Crystal record: CaZrIr4 (F-43m)

CaZrIr4 was built from SrIr2 (Fd-3m) by replacing Sr by Ca, then making a 1 + 1 superlattice of Ca and Zr (001) planes.

The geometry is from PBEsol (VASP, 450 eV cutoff) under symmetry constraints. Single-point runs followed with r2SCAN (VASP). Values from the machine-learned potential PET-OMAD-S follow a separate relaxation.

Computing times, on virtual CPUs of a shared server
Method | k-points | One run
PBEsol (VASP) | 10×10×10 | 66 s on 1 CPU
r2SCAN (VASP) | 10×10×10 | 3.7 min on 1 CPU
PET-OMAD-S | n/a | under 1 s on 1 CPU
One run is the wall time to compute the 6-atom cell from scratch, at fixed geometry with those k-points, plus any analysis of its bands, orbitals and charges, which differs between methods.

The density of states is a broadened average over interpolated bands, and can be 20% or more from the value at the Fermi level itself.

Formation energy (eV/atom): PBEsol gives −0.555, PET-OMAD-S gives −0.536
Volume per atom (Å³): PBEsol gives 16.93, PET-OMAD-S gives 16.85
Bulk modulus (GPa): PET-OMAD-S gives 225
Density of states within 0.4 eV of E_F (states/eV per atom): PBEsol gives 0.68, r2SCAN gives 0.62

It has no band gap in PBEsol, and the states at the Fermi level are mainly Ir d.

At 0 K, PET-OMAD-S finds a vibration that is very soft or unstable.

The crystal is cubic (F-43m). Its primitive cell in JSON:
{"lattice_angstrom": [[5.2377, 0.0, 0.0], [0.0, 5.2377, 0.0], [2.6189, 2.6189, 3.7036]], "species": ["Zr", "Ca", "Ir", "Ir", "Ir", "Ir"], "fractional": [[0.75, 0.25, 0.5], [0.5, 0.5, 0.0], [0.1251, 0.8749, 0.7498], [0.1251, 0.8749, 0.2502], [0.1251, 0.3753, 0.7498], [0.6247, 0.8749, 0.2502]]}